Relaxed structures: FeGe

In FeGe, a fraction x of the Ge atoms was replaced by Pb. Every composition used one cell of 6 atoms with 3 of these sites, and the atoms and the lattice relaxed.

FeGe (P6/mmm), spin-polarized, relaxed in PBEsol (VASP):
{"group": "P6/mmm", "cell": {"a": 4.902, "c": 3.973}, "sites": [["Fe", "3f", 0, 0.5, 0], ["Ge", "1a", 0, 0, 0], ["Ge", "2d", "1/3", "2/3", 0.5]]}

FePb (P6/mmm), spin-polarized, relaxed in PBEsol (VASP):
{"group": "P6/mmm", "cell": {"a": 5.379, "c": 4.583}, "sites": [["Fe", "3f", 0, 0.5, 0], ["Pb", "1a", 0, 0, 0], ["Pb", "2d", "1/3", "2/3", 0.5]]}
